Relaxed structures: TaMoN2

A uniaxial stress strained TaMoN2 along [11-20]. Positive strain is tensile. The atoms and the rest of the lattice relaxed, so that the only stress is the imposed one.

TaMoN2 (P-6), relaxed in PBEsol (VASP):
{"group": "P-6", "cell": {"a": 5.149, "c": 5.734}, "sites": [["Mo", "1d", "1/3", "2/3", 0.5], ["Mo", "2g", 0, 0, 0.2788], ["N", "6l", 0.3889, 0, 0.2523], ["Ta", "1c", "1/3", "2/3", 0], ["Ta", "1e", "2/3", "1/3", 0], ["Ta", "1f", "2/3", "1/3", 0.5]]}

TaMoN2 (P-6), +1% uniaxial strain along [11-20], relaxed in PBEsol (VASP):
{"group": "Pm", "cell": {"a": 5.141, "b": 5.726, "c": 5.142, "beta": 119.25}, "sites": [["Mo", "1b", 0.3322, 0.5, 0.6663], ["Mo", "2c", 0.0021, 0.2788, 0.0019], ["N", "2c", 0.3883, 0.2517, 0.3884], ["N", "2c", 0.6109, 0.2527, 0.9991], ["N", "2c", 0.9988, 0.2525, 0.6108], ["Ta", "1a", 0.333, 0, 0.6681], ["Ta", "1a", 0.6683, 0, 0.3322], ["Ta", "1b", 0.6663, 0.5, 0.3331]]}

TaMoN2 (P-6), +2% uniaxial strain along [11-20], relaxed in PBEsol (VASP):
{"group": "Pm", "cell": {"a": 5.134, "b": 5.717, "c": 5.137, "beta": 118.5}, "sites": [["Mo", "1b", 0.3342, 0.5, 0.6696], ["Mo", "2c", 0.9963, 0.279, 0.9957], ["N", "2c", 0.0019, 0.2532, 0.3892], ["N", "2c", 0.3896, 0.2525, 0.0024], ["N", "2c", 0.6118, 0.2513, 0.612], ["Ta", "1a", 0.3306, 0, 0.6674], ["Ta", "1a", 0.669, 0, 0.3303], ["Ta", "1b", 0.6671, 0.5, 0.334]]}

TaMoN2 (P-6), +3% uniaxial strain along [11-20], relaxed in PBEsol (VASP):
{"group": "Pm", "cell": {"a": 5.129, "b": 5.708, "c": 5.133, "beta": 117.77}, "sites": [["Mo", "1b", 0.3347, 0.5, 0.6714], ["Mo", "2c", 0.9944, 0.2793, 0.9936], ["N", "2c", 0.0029, 0.2536, 0.3892], ["N", "2c", 0.39, 0.2526, 0.0036], ["N", "2c", 0.6119, 0.2509, 0.6123], ["Ta", "1a", 0.3294, 0, 0.6679], ["Ta", "1a", 0.6701, 0, 0.329], ["Ta", "1b", 0.6676, 0.5, 0.3343]]}

TaMoN2 (P-6), +3% uniaxial strain along [11-20], other dimensions held, relaxed in PBEsol (VASP):
{"group": "Pm", "cell": {"a": 5.188, "b": 5.734, "c": 5.188, "beta": 118.52}, "sites": [["Mo", "1b", 0.3342, 0.5, 0.6696], ["Mo", "2c", 0.9965, 0.2815, 0.9959], ["N", "2c", 0.0013, 0.2532, 0.3879], ["N", "2c", 0.3887, 0.2526, 0.0025], ["N", "2c", 0.6128, 0.2515, 0.6128], ["Ta", "1a", 0.3308, 0, 0.6675], ["Ta", "1a", 0.6692, 0, 0.3305], ["Ta", "1b", 0.6672, 0.5, 0.3341]]}
